Relaxed structures: Pt4Se5Te3

A uniaxial stress strained Pt4Se5Te3 along [1-100]. Positive strain is tensile. The atoms and the rest of the lattice relaxed, so that the only stress is the imposed one.

Pt4Se5Te3 (P3m1), +1% uniaxial strain along [1-100], relaxed in PBE+D3(BJ) (VASP):
{"group": "Cm", "cell": {"a": 6.798, "b": 3.875, "c": 19.474, "beta": 90.35}, "sites": [["Pt", "2a", 0.1662, 0.5, 0.0151], ["Pt", "2a", 0.1666, 0.5, 0.2535], ["Pt", "2a", 0.1668, 0.5, 0.4902], ["Pt", "2a", 0.1669, 0.5, 0.7435], ["Se", "2a", 0.0002, 0, 0.3157], ["Se", "2a", 0.0003, 0, 0.5523], ["Se", "2a", 0.3331, 0, 0.1913], ["Se", "2a", 0.3332, 0, 0.4274], ["Se", "2a", 0.4997, 0.5, 0.0804], ["Te", "2a", 0.3332, 0, 0.9444], ["Te", "2a", 0.3338, 0, 0.6694], ["Te", "2a", 0.4999, 0.5, 0.8168]]}

Pt4Se5Te3 (P3m1), +2% uniaxial strain along [1-100], relaxed in PBE+D3(BJ) (VASP):
{"group": "Cm", "cell": {"a": 6.866, "b": 3.865, "c": 19.386, "beta": 90.69}, "sites": [["Pt", "2a", 0.1658, 0.5, 0.0151], ["Pt", "2a", 0.1666, 0.5, 0.2535], ["Pt", "2a", 0.167, 0.5, 0.4902], ["Pt", "2a", 0.1671, 0.5, 0.7435], ["Se", "2a", 0.0005, 0, 0.3157], ["Se", "2a", 0.0007, 0, 0.5522], ["Se", "2a", 0.3328, 0, 0.1914], ["Se", "2a", 0.3329, 0, 0.4274], ["Se", "2a", 0.4995, 0.5, 0.0803], ["Te", "2a", 0.333, 0, 0.9444], ["Te", "2a", 0.3341, 0, 0.6695], ["Te", "2a", 0.4999, 0.5, 0.8167]]}

Pt4Se5Te3 (P3m1), +3% uniaxial strain along [1-100], relaxed in PBE+D3(BJ) (VASP):
{"group": "Cm", "cell": {"a": 6.933, "b": 3.854, "c": 19.304, "beta": 91.02}, "sites": [["Pt", "2a", 0.1654, 0.5, 0.015], ["Pt", "2a", 0.1666, 0.5, 0.2535], ["Pt", "2a", 0.167, 0.5, 0.4903], ["Pt", "2a", 0.1674, 0.5, 0.7436], ["Se", "2a", 0.0009, 0, 0.3156], ["Se", "2a", 0.0012, 0, 0.5521], ["Se", "2a", 0.3324, 0, 0.1915], ["Se", "2a", 0.3324, 0, 0.4275], ["Se", "2a", 0.4994, 0.5, 0.0802], ["Te", "2a", 0.3328, 0, 0.9445], ["Te", "2a", 0.3344, 0, 0.6696], ["Te", "2a", 0.4999, 0.5, 0.8166]]}

Pt4Se5Te3 (P3m1), +3% uniaxial strain along [1-100], other dimensions held, relaxed in PBE+D3(BJ) (VASP):
{"group": "Cm", "cell": {"a": 6.933, "b": 3.886, "c": 19.567, "beta": 90.0}, "sites": [["Pt", "2a", 0.1641, 0.5, 0.0147], ["Pt", "2a", 0.1665, 0.5, 0.2535], ["Pt", "2a", 0.1674, 0.5, 0.7435], ["Pt", "2a", 0.1683, 0.5, 0.4905], ["Se", "2a", 0.0003, 0, 0.5516], ["Se", "2a", 0.3346, 0, 0.1923], ["Se", "2a", 0.3361, 0, 0.4287], ["Se", "2a", 0.4957, 0.5, 0.0791], ["Se", "2a", 0.4985, 0.5, 0.3148], ["Te", "2a", 0.3337, 0, 0.9452], ["Te", "2a", 0.337, 0, 0.6706], ["Te", "2a", 0.4977, 0.5, 0.8156]]}
